Relaxed structures: GeBi2S2Te2

Biaxial strain was applied to a sheet of GeBi2S2Te2 in its plane. Positive strain is tensile. Only the atoms relaxed in the strained cells.

A sheet of GeBi2S2Te2, relaxed in PBEsol (Quantum ESPRESSO):
7
Lattice="-4.0998 0 0 2.0499 -3.5505 0 0 0 23.5743" pbc="T T F"
Te 0 0 6.588
Ge -2.05 -1.184 8.04
Te 0 -2.367 10.207
Bi 0 0 12.086
S -2.05 -1.184 13.848
Bi 0 -2.367 15.662
S 0 0 17.026

A sheet of GeBi2S2Te2, +0.5% biaxial strain in its plane, relaxed in PBEsol (Quantum ESPRESSO):
7
Lattice="-4.1206 0 0 2.0603 -3.5685 0 0 0 23.5743" pbc="T T F"
Te 0 0 6.615
Ge -2.06 -1.19 8.06
Te 0 -2.379 10.218
Bi 0 0 12.087
S -2.06 -1.19 13.838
Bi 0 -2.379 15.644
S 0 0 16.995

A sheet of GeBi2S2Te2, +1% biaxial strain in its plane, relaxed in PBEsol (Quantum ESPRESSO):
7
Lattice="-4.1411 0 0 2.0705 -3.5863 0 0 0 23.5743" pbc="T T F"
Te 0 0 6.642
Ge -2.071 -1.195 8.078
Te 0 -2.391 10.229
Bi 0 0 12.088
S -2.071 -1.195 13.828
Bi 0 -2.391 15.627
S 0 0 16.966

A sheet of GeBi2S2Te2, +1.5% biaxial strain in its plane, relaxed in PBEsol (Quantum ESPRESSO):
7
Lattice="-4.1616 0 0 2.0808 -3.604 0 0 0 23.5743" pbc="T T F"
Te 0 0 6.668
Ge -2.081 -1.201 8.097
Te 0 -2.403 10.24
Bi 0 0 12.09
S -2.081 -1.201 13.818
Bi 0 -2.403 15.61
S 0 0 16.936
